Relaxed structures: Ca3Ag8Ga

One point defect at a time was put into Ca3Ag8Ga: Ga-on-Ca antisite (next to 12 Ag and 4 Ca); Ca vacancy (next to 12 Ag, 3 Ca and 1 Ga); Ag vacancy (site 2 of 4). The perfect cell has 36 atoms. Its lattice was held, and the atoms relaxed.

Ca3Ag8Ga (Cm), relaxed in r2SCAN:
{"group": "Cm", "cell": {"a": 9.681, "b": 5.589, "c": 9.863, "beta": 109.1}, "sites": [["Ag", "2a", 0.18, 0, 0.5398], ["Ag", "2a", 0.1807, 0.5, 0.0413], ["Ag", "2a", 0.4289, 0.5, 0.2901], ["Ag", "2a", 0.4304, 0, 0.792], ["Ag", "4b", 0.1801, 0.2503, 0.7913], ["Ag", "4b", 0.1807, 0.252, 0.2902], ["Ca", "2a", 0.0006, 0, 0.0011], ["Ca", "2a", 0.3698, 0.5, 0.6101], ["Ca", "2a", 0.4797, 0, 0.4392], ["Ga", "2a", 0.3599, 0, 0.0789]]}

Ca3Ag8Ga (Cm), relaxed in PBEsol:
{"group": "Cm", "cell": {"a": 9.59, "b": 5.537, "c": 9.725, "beta": 109.19}, "sites": [["Ag", "2a", 0.18, 0, 0.5397], ["Ag", "2a", 0.1806, 0.5, 0.0413], ["Ag", "2a", 0.4289, 0.5, 0.2893], ["Ag", "2a", 0.4305, 0, 0.7921], ["Ag", "4b", 0.1803, 0.2515, 0.2893], ["Ag", "4b", 0.1804, 0.2501, 0.7917], ["Ca", "2a", 0.3695, 0.5, 0.6091], ["Ca", "2a", 0.4808, 0, 0.4427], ["Ca", "2a", 0.4998, 0.5, 0.9987], ["Ga", "2a", 0.3603, 0, 0.0804]]}

A neutral Ga-on-Ca antisite (next to 12 Ag and 4 Ca) in Ca3Ag8Ga (Cm), 36-atom cell, relaxed in r2SCAN:
36
Lattice="-8.3838 -4.8404 0 0 -9.6807 0 2.7946 1.6135 9.3202" pbc="T T T"
Ag 0.003 -3.225 0.335
Ag -2.808 -8.043 0.376
Ag -5.575 -3.25 0.376
Ga -2.82 -11.297 0.846
Ga -0.015 -6.475 0.846
Ga -5.557 -6.435 0.809
Ag -6.985 -8.88 2.633
Ag -1.418 -4.045 2.576
Ag -0.004 -1.609 2.633
Ag -7.001 -13.655 2.723
Ag -5.538 -11.314 2.719
Ag -4.148 -8.917 2.723
Ag -1.389 -8.82 2.719
Ag -2.845 -6.467 2.7
Ag -4.228 -4.071 2.7
Ca -5.759 -6.552 4.241
Ca -0.005 -6.238 4.265
Ca -2.61 -1.726 4.265
Ag -5.572 -9.693 5.021
Ag -0.001 -9.66 5.021
Ag -2.814 -4.852 5.006
Ca -2.796 -8.069 5.657
Ca -5.591 -3.228 5.657
Ga 0.018 -3.216 5.797
Ag -5.599 -8.066 7.33
Ag -1.389 -5.642 7.329
Ag 1.392 -5.644 7.342
Ag -2.786 -3.222 7.329
Ag -1.397 -0.813 7.342
Ag 1.394 -0.816 7.33
Ag -4.196 -10.483 7.389
Ag 0.002 -8.073 7.389
Ag -4.184 -5.642 7.364
Ca 0.001 -3.226 9.142
Ca -5.596 -12.898 9.294
Ca -2.79 -8.078 9.294

A neutral Ga-on-Ca antisite (next to 12 Ag and 4 Ca) in Ca3Ag8Ga (Cm), 36-atom cell, relaxed in PBEsol:
36
Lattice="-8.3054 -4.7951 0 0 -9.5902 0 2.7685 1.5984 9.185" pbc="T T T"
Ag -0.003 -3.198 0.339
Ag -2.778 -7.97 0.368
Ag -5.523 -3.216 0.368
Ga -2.8 -11.179 0.835
Ga -5.497 -6.37 0.811
Ga -0.007 -6.426 0.835
Ag -6.924 -8.796 2.608
Ag -1.4 -4.005 2.565
Ag -0.006 -1.598 2.608
Ag -6.935 -13.54 2.666
Ag -5.495 -11.204 2.663
Ag -4.12 -8.826 2.666
Ag -1.377 -8.747 2.663
Ag -2.812 -6.402 2.651
Ag -4.182 -4.029 2.651
Ca -5.692 -6.483 4.19
Ca -0.003 -6.203 4.212
Ca -2.605 -1.697 4.212
Ag -5.524 -9.601 4.946
Ag -0.003 -9.573 4.946
Ag -2.779 -4.801 4.935
Ca -2.77 -7.992 5.566
Ca -5.538 -3.197 5.566
Ga 0.017 -3.187 5.707
Ag -5.549 -7.99 7.226
Ag -1.374 -5.585 7.23
Ag 1.377 -5.586 7.24
Ag -2.755 -3.193 7.23
Ag -1.381 -0.809 7.24
Ag 1.38 -0.811 7.226
Ag -4.159 -10.384 7.286
Ag 0.002 -8 7.286
Ag -4.143 -5.589 7.264
Ca 0.008 -3.192 9.011
Ca -2.773 -7.994 9.144
Ca -5.541 -3.2 9.144

A neutral Ca vacancy (next to 12 Ag, 3 Ca and 1 Ga) in Ca3Ag8Ga (Cm), 36-atom cell, relaxed in r2SCAN:
35
Lattice="-8.3838 -4.8404 0 0 -9.6807 0 2.7946 1.6135 9.3202" pbc="T T T"
Ag -5.518 -3.259 0.312
Ag 0.008 -3.149 0.312
Ag -2.826 -8.085 0.416
Ga -2.783 -11.282 0.83
Ga -5.573 -6.45 0.83
Ga -0.001 -6.455 2.021
Ag -6.993 -13.695 2.643
Ag -5.618 -11.291 2.644
Ag -6.998 -8.9 2.644
Ag -1.383 -4.049 2.643
Ag -4.169 -8.861 2.696
Ag -1.364 -8.849 2.678
Ag -2.756 -6.438 2.678
Ag -4.211 -4.019 2.653
Ag 0.003 -1.637 2.653
Ca -2.795 -11.292 4.14
Ca -5.588 -6.456 4.14
Ag -5.504 -9.631 4.993
Ag -2.914 -4.765 4.993
Ag 0.006 -0.141 4.993
Ca -5.946 -12.726 5.497
Ca -2.41 -7.845 5.506
Ca -0.021 -3.627 5.497
Ag -4.183 -10.488 7.286
Ag -5.586 -8.06 7.286
Ag -4.22 -5.645 7.284
Ag -2.824 -3.218 7.297
Ag -1.41 -0.832 7.284
Ag 1.391 -0.836 7.297
Ag 1.403 -5.644 7.44
Ag -0.005 -8.125 7.529
Ag -1.45 -5.622 7.529
Ca -5.549 -12.852 9.249
Ca -2.886 -8.12 9.246
Ca 0.068 -3.22 9.249

A neutral Ca vacancy (next to 12 Ag, 3 Ca and 1 Ga) in Ca3Ag8Ga (Cm), 36-atom cell, relaxed in PBEsol (doubtful: a reported test of magnetic order or of stability may not show what is said of it):
35
Lattice="-8.3054 -4.7951 0 0 -9.5902 0 2.7685 1.5984 9.185" pbc="T T T"
Ag -5.477 -3.225 0.315
Ag 0.005 -3.13 0.315
Ag -2.793 -8.006 0.399
Ga -2.759 -11.181 0.82
Ga -5.525 -6.39 0.82
Ga -0.002 -6.395 1.978
Ag -6.926 -13.573 2.604
Ag -5.559 -11.186 2.604
Ag -6.93 -8.811 2.604
Ag -4.137 -8.782 2.643
Ag -1.359 -8.774 2.635
Ag -2.741 -6.38 2.635
Ag -4.166 -3.986 2.612
Ag -1.376 -4.007 2.604
Ag 0.002 -1.615 2.612
Ca -2.77 -11.187 4.11
Ca -5.536 -6.396 4.11
Ag -5.467 -9.55 4.919
Ag -2.867 -4.732 4.924
Ag 0.006 -0.117 4.924
Ca -5.865 -12.618 5.417
Ca -2.418 -7.79 5.427
Ca -0.017 -3.565 5.417
Ag -4.14 -10.387 7.186
Ag -5.528 -7.982 7.186
Ag -4.177 -5.585 7.194
Ag -2.792 -3.19 7.204
Ag -1.389 -0.825 7.194
Ag 1.378 -0.823 7.204
Ag 1.394 -5.589 7.321
Ag -0.006 -8.043 7.396
Ag -1.431 -5.574 7.396
Ca -5.502 -12.722 9.102
Ca -2.866 -8.048 9.097
Ca 0.074 -3.199 9.102

A neutral Ag vacancy (site 2 of 4) in Ca3Ag8Ga (Cm), 36-atom cell, relaxed in r2SCAN:
35
Lattice="-8.3838 -4.8404 0 0 -9.6807 0 2.7946 1.6135 9.3202" pbc="T T T"
Ca -5.574 -9.689 0
Ca -2.794 -4.824 0
Ca -0.017 -0.01 0.057
Ag -2.779 -7.978 0.4
Ag -5.687 -3.283 0.403
Ag 0.085 -3.258 0.4
Ga -5.565 -6.462 0.613
Ga 0.004 -6.429 0.613
Ga -2.814 -1.625 0.744
Ag -5.619 -11.321 2.687
Ag -4.15 -8.901 2.684
Ag -6.981 -8.838 2.732
Ag -2.761 -6.467 2.732
Ag -4.229 -4.046 2.687
Ag -1.4 -3.984 2.684
Ag -1.393 -8.885 2.768
Ag -7.009 -4.047 2.819
Ag -0.008 -1.605 2.768
Ca -5.542 -6.478 4.066
Ca 0.002 -6.401 4.066
Ca -2.843 -1.642 4.099
Ag -5.58 -9.69 5.016
Ag -2.798 -4.828 5.016
Ca -2.747 -8.087 5.683
Ca -5.642 -3.257 5.705
Ca 0.007 -3.176 5.683
Ag -4.176 -10.481 7.343
Ag -5.6 -8.052 7.333
Ag -1.39 -5.664 7.333
Ag 1.396 -5.665 7.34
Ag -4.208 -5.639 7.34
Ag -2.781 -3.217 7.343
Ag -1.389 -0.802 7.442
Ag -0.004 -8.083 7.462
Ag 1.382 -0.802 7.462

A neutral Ag vacancy (site 2 of 4) in Ca3Ag8Ga (Cm), 36-atom cell, relaxed in PBEsol:
35
Lattice="-8.3054 -4.7951 0 0 -9.5902 0 2.7685 1.5984 9.185" pbc="T T T"
Ca -0.011 -0.006 0.029
Ag -2.759 -7.922 0.389
Ag -5.61 -3.239 0.394
Ag 0.065 -3.224 0.389
Ga -5.512 -6.406 0.652
Ga 0.002 -6.366 0.652
Ga -2.786 -1.609 0.746
Ag -5.566 -11.211 2.646
Ag -4.12 -8.814 2.642
Ag -4.187 -4.01 2.646
Ag -1.387 -3.956 2.642
Ag -6.917 -8.761 2.682
Ag -1.379 -8.802 2.707
Ag -2.74 -6.405 2.682
Ag -0.006 -1.588 2.707
Ag -6.944 -4.009 2.755
Ca -5.501 -6.413 4.045
Ca 0.002 -6.353 4.045
Ca -2.808 -1.621 4.063
Ag -5.528 -9.599 4.945
Ag -2.772 -4.783 4.945
Ca -2.732 -8.008 5.592
Ca -5.574 -3.218 5.613
Ca 0.004 -3.157 5.592
Ag -5.547 -7.979 7.234
Ag -4.164 -5.586 7.246
Ag -1.378 -5.61 7.234
Ag 1.386 -5.609 7.246
Ag -4.139 -10.382 7.25
Ag -0.001 -8.008 7.329
Ag -2.755 -3.189 7.25
Ag -1.373 -0.793 7.313
Ag 1.369 -0.792 7.329
Ca -2.757 -7.999 9.165
Ca 0 -3.183 9.165
